Orthorhombic Ag3TeSe4 from first principles

The starting structure is a calculated one from the Alexandria database (agm003556628).

r2SCAN: meta-GGA DFT (our DFT code), gave the structure
HSE06: hybrid DFT (our DFT code), at the r2SCAN geometry
PBEsol: plane-wave DFT (our DFT code), relaxed for itself
MACE-MPA-0: machine-learned potential, relaxed for itself

Computing times, on virtual CPUs of a shared AMD EPYC server
Method | k-points | One run
r2SCAN (our DFT code) | 4×5×5 | 2.5 min on 2 CPUs
r2SCAN (VASP) | 4×5×5 | not given
PBEsol (our DFT code) | 4×5×5 | 91 s on 2 CPUs
mBEEF (VASP) | 4×5×5 | not given
r2SCAN+SOC (our DFT code) | 4×5×5 | 1.8 min on 8 CPUs
HSE06 (our DFT code) | 4×5×5 | 1.7 min on 16 CPUs
MACE-MPA-0 | n/a | under 1 s on 1 CPU
One run is the wall time to compute the 16-atom cell from scratch, at fixed geometry with those k-points, plus any analysis of its bands, orbitals and charges, which differs between methods.

HSE06 tends to make a metal's bands too wide and its moments too large, so a GGA is often nearer to measurement. The density of states is a broadened average over interpolated bands, and can be 20% or more from the value at the Fermi level itself.

{"space_group": "Pmn21 (No. 31)", "abc_angstrom": [8.788, 7.29, 6.987], "angles": [90, 90, 90], "sites": [["Se", "2a", 0, 0.8461, 0.3836], ["Se", "2a", 0, 0.1913, 0.8717], ["Se", "4b", 0.2653, 0.3335, 0.39], ["Ag", "2a", 0, 0.8556, 0.0046], ["Ag", "4b", 0.2558, 0.3239, 0.0158], ["Te", "2a", 0, 0.1838, 0.4994]]}

Formation energy (eV/atom): r2SCAN gives 0.016, PBEsol gives 0.072, MACE-MPA-0 gives −0.019
Volume per atom (Å³): r2SCAN gives 27.97, PBEsol gives 26.95, MACE-MPA-0 gives 28.93
Bulk modulus (GPa): PBEsol gives 48, MACE-MPA-0 gives 29
Density of states within 0.4 eV of E_F (states/eV per atom): r2SCAN gives 0.42, HSE06 gives 0.28, PBEsol gives 0.50
Shear modulus (GPa): PBEsol gives 4, MACE-MPA-0 gives 6
Debye temperature from elasticity (K): PBEsol gives 98, MACE-MPA-0 gives 110
Highest phonon at Γ (cm⁻¹): PBEsol gives 173, MACE-MPA-0 gives 177

It has no band gap in r2SCAN, and the states at the Fermi level are mainly Se p. It has none in HSE06 either.

At 0 K, PBEsol finds no imaginary vibration at the zone centre.